Relaxed structures: In4Al3As4Sb3

One point defect at a time was put into In4Al3As4Sb3: Al-on-As antisite (site 2 of 4); In vacancy (next to 3 As and 1 Sb); Al interstitial. The perfect cell has 42 atoms. Its lattice was held, and the atoms relaxed.

In4Al3As4Sb3 (Cm), relaxed in r2SCAN+D3(BJ):
{"group": "Cm", "cell": {"a": 7.465, "b": 4.3, "c": 24.879, "beta": 95.71}, "sites": [["Al", "2a", 0.0365, 0.5, 0.6097], ["Al", "2a", 0.2455, 0, 0.7366], ["Al", "2a", 0.3274, 0.5, 0.4823], ["As", "2a", 0.0696, 0.5, 0.7089], ["As", "2a", 0.212, 0.5, 0.1367], ["As", "2a", 0.3603, 0.5, 0.5815], ["As", "2a", 0.4981, 0.5, 0.9951], ["In", "2a", 0.1122, 0, 0.3326], ["In", "2a", 0.1768, 0.5, 0.0302], ["In", "2a", 0.3907, 0, 0.172], ["In", "2a", 0.4638, 0.5, 0.8895], ["Sb", "2a", 0.1481, 0, 0.4456], ["Sb", "2a", 0.281, 0, 0.8434], ["Sb", "2a", 0.4282, 0, 0.2857]]}

A neutral Al-on-As antisite (site 2 of 4) in In4Al3As4Sb3 (Cm), 42-atom cell, spin-polarized, relaxed in r2SCAN:
42
Lattice="0.0007 -7.4937 -0.0001 -6.4901 -3.7463 0.0001 -2.1629 -1.249 -24.8798" pbc="T T T"
As -6.49 -8.747 -24.717
As -2.165 -8.743 -24.721
As -4.326 -4.997 -24.728
In -6.491 -8.77 -22.128
In -2.187 -8.73 -22.131
In -4.303 -4.982 -22.138
Sb -4.345 -7.482 -20.953
Sb -6.489 -3.77 -20.953
Sb -2.148 -3.738 -20.953
Al -4.33 -7.491 -18.307
Al -6.49 -3.752 -18.307
Al -2.161 -3.746 -18.307
As -4.327 -9.991 -17.626
As -6.491 -6.246 -17.614
As -2.162 -6.246 -17.626
Al -4.327 -9.99 -15.167
Al -6.492 -6.246 -15.159
Al -2.162 -6.247 -15.166
As -6.49 -8.745 -14.467
As -4.327 -4.996 -14.483
As -2.165 -1.249 -14.467
Al -6.49 -8.745 -12.004
Al -4.327 -4.997 -12.025
Al -2.165 -1.25 -12.005
Sb -4.328 -7.488 -11.113
Sb -6.485 -3.753 -11.114
Sb -2.17 -3.752 -11.117
In -4.335 -7.454 -8.308
In -6.463 -3.777 -8.31
In -2.192 -3.768 -8.314
Sb -4.328 -9.957 -7.141
Sb -6.531 -6.27 -7.119
Sb -2.13 -6.268 -7.134
In -6.478 -6.228 -4.263
In -2.154 -6.22 -4.286
In -4.309 -2.495 -4.297
As -6.472 -8.74 -3.404
As -2.162 -8.724 -3.404
Al -4.327 -4.996 -3.389
In -4.331 -5.001 -0.786
In -6.488 -8.745 -0.742
In -2.165 -8.742 -0.742

A neutral Al-on-As antisite (site 2 of 4) in In4Al3As4Sb3 (Cm), 42-atom cell, spin-polarized, relaxed in PBEsol (doubtful: it relaxed to a cell whose proportions differ from the given one's by over 8%):
42
Lattice="0.0007 -7.4702 -0.0001 -6.4697 -3.7345 0.0001 -2.1561 -1.2451 -24.7601" pbc="T T T"
As -6.469 -8.717 -24.62
As -2.157 -8.715 -24.62
As -4.313 -4.981 -24.626
In -6.47 -8.745 -22.037
In -2.182 -8.701 -22.037
In -4.288 -4.966 -22.043
Sb -4.333 -7.457 -20.857
Sb -6.468 -3.76 -20.856
Sb -2.138 -3.725 -20.857
Al -4.316 -7.467 -18.211
Al -6.469 -3.739 -18.211
Al -2.154 -3.734 -18.211
As -4.312 -9.959 -17.551
As -2.155 -6.226 -17.551
As -6.47 -6.225 -17.539
Al -4.313 -9.957 -15.089
Al -6.472 -6.226 -15.081
Al -2.154 -6.227 -15.089
As -6.469 -8.716 -14.403
As -2.157 -8.715 -14.404
As -4.312 -4.98 -14.423
Al -4.311 -4.979 -11.966
Al -6.469 -8.716 -11.941
Al -2.157 -8.715 -11.941
Sb -4.313 -7.461 -11.052
Sb -6.462 -3.74 -11.052
Sb -2.162 -3.739 -11.051
In -4.313 -7.429 -8.263
In -6.435 -3.755 -8.263
In -2.188 -3.753 -8.262
Sb -4.312 -9.916 -7.082
Sb -6.505 -6.245 -7.075
Sb -2.118 -6.247 -7.081
In -6.459 -6.218 -4.227
In -2.166 -6.214 -4.236
In -4.309 -2.503 -4.236
As -6.466 -8.717 -3.402
As -2.156 -8.711 -3.402
Al -4.312 -4.979 -3.391
In -6.468 -8.716 -0.755
In -2.156 -8.714 -0.755
In -4.317 -4.982 -0.785

A neutral Al-on-As antisite (site 2 of 4) in In4Al3As4Sb3 (Cm), 42-atom cell, spin-polarized, relaxed in r2SCAN+D3(BJ):
42
Lattice="0.0074 -7.452 0.0011 -6.4573 -3.7196 -0.0011 -2.1587 -1.2362 -24.7565" pbc="T T T"
As -6.457 -8.691 -24.593
As -4.307 -4.964 -24.609
As -2.158 -1.24 -24.606
In -6.46 -8.711 -22.016
In -2.177 -8.675 -22.026
In -4.287 -4.947 -22.031
Sb -4.322 -7.433 -20.843
Sb -6.463 -3.742 -20.845
Sb -2.141 -3.711 -20.843
Al -4.308 -7.444 -18.208
Al -6.463 -3.724 -18.21
Al -2.154 -3.721 -18.209
As -6.461 -6.204 -17.528
As -2.151 -6.208 -17.538
As -4.31 -2.478 -17.54
Al -6.462 -6.205 -15.081
Al -2.15 -6.209 -15.087
Al -4.31 -2.478 -15.089
As -6.456 -8.689 -14.399
As -4.306 -4.964 -14.416
As -2.158 -1.24 -14.4
Al -4.306 -4.965 -11.968
Al -6.456 -8.689 -11.945
Al -2.158 -1.24 -11.946
Sb -4.303 -7.441 -11.057
Sb -6.453 -3.726 -11.062
Sb -2.157 -3.729 -11.061
In -4.305 -7.4 -8.267
In -2.18 -3.751 -8.273
In -6.433 -3.75 -8.274
Sb -4.299 -9.896 -7.108
Sb -6.495 -6.229 -7.081
Sb -2.11 -6.233 -7.085
In -4.296 -9.926 -4.287
In -2.145 -6.172 -4.251
In -6.456 -6.168 -4.246
As -6.434 -8.67 -3.391
As -2.158 -8.672 -3.39
Al -4.299 -4.961 -3.375
In -4.304 -4.976 -0.785
In -6.449 -8.69 -0.743
In -2.155 -1.241 -0.743

A neutral In vacancy (next to 3 As and 1 Sb) in In4Al3As4Sb3 (Cm), 42-atom cell, spin-polarized, relaxed in r2SCAN:
41
Lattice="0.0007 -7.4937 -0.0001 -6.4901 -3.7463 0.0001 -2.1629 -1.249 -24.8798" pbc="T T T"
As -6.487 -8.726 -24.845
As -4.311 -5.002 -24.845
As -2.184 -1.261 -24.839
In -6.494 -8.74 -22.199
In -2.175 -8.749 -22.195
In -4.328 -4.999 -22.199
Sb -6.496 -3.75 -21.059
Sb -4.332 -7.496 -21.045
Sb -2.168 -3.752 -21.045
Al -4.336 -7.499 -18.37
Al -6.499 -3.752 -18.377
Al -2.173 -3.752 -18.37
As -6.498 -6.251 -17.676
As -2.172 -6.249 -17.676
As -4.339 -2.505 -17.666
Al -6.5 -6.252 -15.192
Al -2.174 -6.25 -15.192
Al -4.342 -2.507 -15.177
As -6.511 -8.744 -14.474
As -4.339 -5.014 -14.474
As -2.166 -1.251 -14.499
Al -6.496 -8.764 -11.981
Al -4.348 -4.99 -11.982
Al -2.179 -1.259 -12.019
Sb -4.331 -7.518 -11.076
Sb -6.505 -3.756 -11.051
Sb -2.186 -3.74 -11.075
In -4.164 -8.082 -8.237
In -6.008 -3.472 -8.187
In -2.602 -3.309 -8.236
Sb -6.385 -6.308 -7.378
Sb -2.159 -6.119 -7.378
In -6.487 -6.26 -4.561
In -2.175 -6.234 -4.561
Sb -4.346 -2.508 -4.646
As -6.455 -8.775 -3.502
As -4.338 -4.949 -3.503
As -2.211 -1.276 -3.535
In -2.186 -1.262 -0.858
In -6.466 -8.759 -0.834
In -4.329 -4.967 -0.835

A neutral In vacancy (next to 3 As and 1 Sb) in In4Al3As4Sb3 (Cm), 42-atom cell, spin-polarized, relaxed in PBEsol (doubtful: it relaxed to a cell whose proportions differ from the given one's by over 8%):
41
Lattice="0.0007 -7.4702 -0.0001 -6.4697 -3.7345 0.0001 -2.1561 -1.2451 -24.7601" pbc="T T T"
As -2.18 -1.259 -24.757
In -6.471 -8.709 -22.133
In -4.309 -4.984 -22.133
In -2.164 -1.249 -22.13
Sb -6.471 -3.736 -20.957
Sb -4.316 -7.472 -20.94
Sb -2.16 -3.737 -20.94
Al -4.316 -7.473 -18.252
Al -6.473 -3.736 -18.261
Al -2.161 -3.737 -18.252
As -6.473 -6.227 -17.576
As -2.159 -6.227 -17.576
As -4.319 -2.493 -17.562
Al -6.474 -6.228 -15.085
Al -2.161 -6.228 -15.085
Al -4.321 -2.494 -15.065
As -6.485 -8.712 -14.382
As -4.319 -4.995 -14.382
As -2.153 -1.243 -14.396
Al -6.465 -8.731 -11.886
Al -4.325 -4.969 -11.886
Al -2.167 -1.251 -11.906
Sb -4.314 -7.486 -10.968
Sb -2.17 -3.728 -10.968
Sb -6.473 -3.737 -10.943
In -4.231 -8.092 -8.128
In -5.944 -3.431 -8.09
In -2.653 -3.353 -8.128
Sb -6.41 -6.258 -7.38
Sb -2.156 -6.157 -7.38
Sb -4.328 -2.498 -4.732
In -6.472 -6.235 -4.579
In -2.166 -6.222 -4.579
As -2.209 -1.276 -3.562
As -6.431 -8.748 -3.545
As -4.323 -4.93 -3.545
In -6.439 -8.735 -0.889
In -4.315 -4.943 -0.889
In -2.187 -1.262 -0.901
As -4.312 -7.446 -0.001
As -2.136 -3.746 -0.001
